Crystal record: Ni6In5Sn (R32)

Ni6In5Sn was built from IrSn (P63/mmc) by replacing Ir by Ni, then replacing 83.3% of the Sn by In in an ordered pattern.

The geometry is from r2SCAN (500 eV cutoff) under symmetry constraints. Values from PBEsol and the machine-learned potential SevenNet-l3i5 follow a separate relaxation.

Computing times, on virtual CPUs of a shared AMD EPYC server
Method | k-points | One run
r2SCAN | 6×6×6 | 1.9 min on 1 CPU
PBEsol | 6×6×6 | 66 s on 1 CPU
SevenNet-l3i5 | n/a | under 1 s on 1 CPU
One run is the wall time to compute the 12-atom cell from scratch, at fixed geometry with those k-points, plus any analysis of its bands, orbitals and charges, which differs between methods.

The properties listed below are for a state with no moment on Ni. The density of states is a broadened average over interpolated bands, and can be 20% or more from the value at the Fermi level itself.

The crystal is trigonal (R32). Its primitive cell in extended XYZ format, in Å:
12
Lattice="3.9745 0 5.0461 -1.9872 3.442 5.0461 -1.9872 -3.442 5.0461" pbc="T T T"
In -2.012 -1.162 6.308
In 0.025 2.28 6.308
In 1.987 -1.119 6.308
In 0 -2.295 8.835
In 1.987 1.147 8.826
Sn -1.987 1.147 8.831
Ni -3.937 0.011 10.087
Ni -0.01 -0.038 5.041
Ni -0.028 0.028 10.087
Ni 0.01 -0.038 2.528
Ni -0.038 0.011 7.575
Ni 0.028 0.028 12.621

Property | Method and value
Formation energy (eV/atom) | r2SCAN gives −0.077, PBEsol gives −0.088, SevenNet-l3i5 gives −0.071
Volume per atom (Å³) | r2SCAN gives 17.26, PBEsol gives 16.99, SevenNet-l3i5 gives 17.75
Bulk modulus (GPa) | PBEsol gives 112, SevenNet-l3i5 gives 104
Density of states within 0.4 eV of E_F (states/eV per atom) | r2SCAN gives 0.51, PBEsol gives 0.55

It has no band gap in r2SCAN, and the states at the Fermi level are mainly Ni d and In p.

At 0 K, r2SCAN finds no imaginary vibration at the zone centre. Its r2SCAN energy of mixing from NiSn and NiIn in the P63/mmc structure is −3 meV/atom.